Relaxed structures: WS2

Biaxial strain was applied to WS2 in the (0001) plane. Positive strain is tensile. The atoms and the rest of the lattice relaxed, so that the only stress is the imposed one.

WS2 (P63/mmc), -0.5% biaxial strain in the (0001) plane, relaxed in PBE+D3(BJ) (VASP):
{"group": "P6_3/mmc", "cell": {"a": 3.138, "c": 12.151}, "sites": [["S", "4f", "1/3", "2/3", 0.6199], ["W", "2c", "1/3", "2/3", 0.25]]}

WS2 (P63/mmc), +0.5% biaxial strain in the (0001) plane, relaxed in PBE+D3(BJ) (VASP):
{"group": "P6_3/mmc", "cell": {"a": 3.169, "c": 12.111}, "sites": [["S", "4f", "1/3", "2/3", 0.6204], ["W", "2c", "1/3", "2/3", 0.25]]}

WS2 (P63/mmc), +1% biaxial strain in the (0001) plane, other dimensions held, relaxed in PBE+D3(BJ) (VASP):
{"group": "P6_3/mmc", "cell": {"a": 3.185, "c": 12.13}, "sites": [["S", "4f", "1/3", "2/3", 0.6211], ["W", "2c", "1/3", "2/3", 0.25]]}
